Relaxed structures: Sc2V3O8

In Sc2V3O8, a fraction x of the Sc atoms was replaced by Lu. Every composition used one cell of 13 atoms with 2 of these sites, and the atoms and the lattice relaxed.

Sc2V3O8 (C2/m), spin-polarized, relaxed in r2SCAN (VASP):
{"group": "C2/m", "cell": {"a": 10.615, "b": 5.752, "c": 4.944, "beta": 110.27}, "sites": [["O", "4i", 0.106, 0, 0.4231], ["O", "4i", 0.1114, 0.5, 0.4164], ["O", "8j", 0.119, 0.2328, 0.9086], ["Sc", "4i", 0.2313, 0.5, 0.1666], ["V", "2a", 0, 0, 0], ["V", "4h", 0, 0.2689, 0.5]]}

Sc2V3O8 (C2/m), spin-polarized, relaxed in PBEsol (VASP):
{"group": "C2/m", "cell": {"a": 10.573, "b": 5.733, "c": 4.853, "beta": 109.72}, "sites": [["O", "4i", 0.1071, 0, 0.4219], ["O", "4i", 0.1094, 0.5, 0.4126], ["O", "8j", 0.1199, 0.2334, 0.9093], ["Sc", "4i", 0.233, 0.5, 0.1649], ["V", "2a", 0, 0, 0], ["V", "4h", 0, 0.2683, 0.5]]}

LuScV3O8 (Cm), spin-polarized, unstable to distortion according to a learned potential, relaxed in PBEsol (VASP):
{"group": "Cm", "cell": {"a": 10.705, "b": 5.807, "c": 4.901, "beta": 109.93}, "sites": [["Lu", "2a", 0.2702, 0, 0.8372], ["O", "2a", 0.1019, 0, 0.4163], ["O", "2a", 0.1089, 0.5, 0.4142], ["O", "2a", 0.3901, 0, 0.5671], ["O", "2a", 0.3923, 0.5, 0.5786], ["O", "4b", 0.1179, 0.2384, 0.9133], ["O", "4b", 0.3829, 0.2764, 0.0964], ["Sc", "2a", 0.2327, 0.5, 0.169], ["V", "2a", 0.4994, 0.5, 0.9923], ["V", "4b", 0.0014, 0.2675, 0.5029]]}

Lu2V3O8 (C2/m), spin-polarized, unstable to distortion according to a learned potential, relaxed in PBEsol (VASP):
{"group": "C2/m", "cell": {"a": 10.852, "b": 5.861, "c": 4.959, "beta": 110.1}, "sites": [["Lu", "4i", 0.2304, 0.5, 0.1683], ["O", "4i", 0.1026, 0, 0.4161], ["O", "4i", 0.1089, 0.5, 0.4316], ["O", "8j", 0.115, 0.2293, 0.9061], ["V", "2a", 0, 0, 0], ["V", "4h", 0, 0.2669, 0.5]]}
